Orthorhombic Sn2CGe from first principles

Sn2CGe was derived from Si2CGe (Fmm2; itself made from Si by substitution) by replacing Si by Sn.

The geometry is from r2SCAN (VASP, 520 eV cutoff) under symmetry constraints. Single-point runs followed with the hybrid HSE06 (VASP). Values from PBEsol (VASP) follow a separate relaxation.

Computing times, on virtual CPUs of a shared Intel Xeon server
Method | k-points | One run
r2SCAN (VASP) | 11×11×11 | not given
r2SCAN (GPAW) | 11×11×11 | 8.2 min on 8 CPUs
PBEsol (VASP) | 11×11×11 | not given
HSE06 (VASP) | 10×10×10 | not given
One run is the wall time to compute the 4-atom cell from scratch, at fixed geometry with those k-points, plus any analysis of its bands, orbitals and charges, which differs between methods. HSE06 (VASP) takes its exact exchange from every second k-point along each axis.

The cell's proportions changed by 64% as it relaxed. A machine-learned potential finds that this structure, once disturbed, distorts and gains at least 34 meV per atom. The formation energy's elemental references include diamond-cubic C. The Fermi velocity is from interpolated bands, which at times puts it 10 to 20% too low. HSE06 tends to make a metal's bands too wide and its moments too large, so a GGA is often nearer to measurement. The density of states is a broadened average over interpolated bands, and can be 20% or more from the value at the Fermi level itself.

The crystal is orthorhombic (Fmm2). Its primitive cell in JSON:
{"lattice_angstrom": [[-3.1582, 0.0, 0.0], [1.5791, 0.0, 4.7538], [1.5791, 6.7153, 0.0]], "species": ["C", "Sn", "Sn", "Ge"], "fractional": [[0.8272, 0.6544, 0.0], [0.8543, 0.963, 0.7455], [0.1088, 0.963, 0.2545], [0.2098, 0.4196, 0.0]]}

Formation energy (eV/atom): r2SCAN gives 0.566, PBEsol gives 0.531
Volume per atom (Å³): r2SCAN gives 25.20, PBEsol gives 24.54
Density of states at E_F (states/eV per atom): r2SCAN gives 0.28, HSE06 gives 0.24, PBEsol gives 0.31
Highest phonon at Γ (cm⁻¹): PBEsol gives 681
Mean Fermi velocity (10⁵ m/s): r2SCAN gives 8.2, HSE06 gives 9.4, PBEsol gives 7.6

It has no band gap in r2SCAN. It has none in HSE06 either. The machine-learned potential SevenNet-0 disagrees on the volume per atom, giving 27.02 Å³.

At 0 K, PBEsol finds almost no stiffness against one strain. In r2SCAN it is unstable against its elements.